Trigonal Eu3MgSe2Te2 from first principles

This crystal was built from Pb3CdSe2Te2 (R3m; itself made from PbTe by substitution) by replacing Cd by Mg, then replacing Pb by Eu.

Method
Structure relaxed by PBEsol in our DFT code. Also run on that structure: PBEsol+U (VASP; U = 6 eV on Eu f). Relaxed separately: the machine-learned potential PET-OMat-S.

Computing times, on virtual CPUs of a shared AMD EPYC server
Method | k-points | One run
PBEsol (our DFT code) | 10×10×10 | 2.1 min on 4 CPUs
PBEsol+U (VASP) | 10×10×10 | not given
MS-B86bl (VASP) | 10×10×10 | not given
r2SCAN (VASP) | 10×10×10 | not given
HSE06 (our DFT code) | 6×6×6 | 2.9 min on 16 CPUs
PET-OMat-S | n/a | under 1 s on 1 CPU
One run is the wall time to compute the 8-atom cell from scratch, at fixed geometry with those k-points, plus any analysis of its bands, orbitals and charges, which differs between methods.

Spin-orbit coupling is left out of the properties listed below, though the crystal holds Te. PBEsol: Without U the 4f levels lie too near the Fermi level. PBEsol+U: An open 4f shell can settle in one of several states. Bulk Eu3MgSe2Te2 was computed with parallel spins. At its relaxed geometry under PBEsol, the lower of two antiparallel starts ends within 15 meV per magnetic atom, so the true order is left open.

Structure
data_Eu3MgSe2Te2
_symmetry_space_group_name_H-M 'R3m'
_symmetry_Int_Tables_number 160
_cell_length_a 4.285
_cell_length_b 4.285
_cell_length_c 42.208
_cell_angle_alpha 90
_cell_angle_beta 90
_cell_angle_gamma 120
loop_
_atom_site_label
_atom_site_fract_x
_atom_site_fract_y
_atom_site_fract_z
Se1 0 0 0.255
Se2 0 0 0.7484
Mg1 0 0 0.6228
Te1 0 0 0.994
Te2 0 0 0.5015
Eu1 0 0 0.8811
Eu2 0 0 0.1219
Eu3 0 0 0.3753

Properties
Method | Band gap (eV) | Formation energy (eV/atom) | Spin moment per atom (μB) | Volume per atom (Å³)
PBEsol | 0.00 | −1.644 | 2.62 | 27.96
PBEsol+U | 0.23 | n/a | 2.62 | n/a
PET-OMat-S | n/a | −1.629 | n/a | 29.87

It has no band gap in PBEsol, and the states at the Fermi level are mainly Eu f.

Stability
At 0 K, PET-OMat-S finds no imaginary vibration in a supercell of 32 atoms.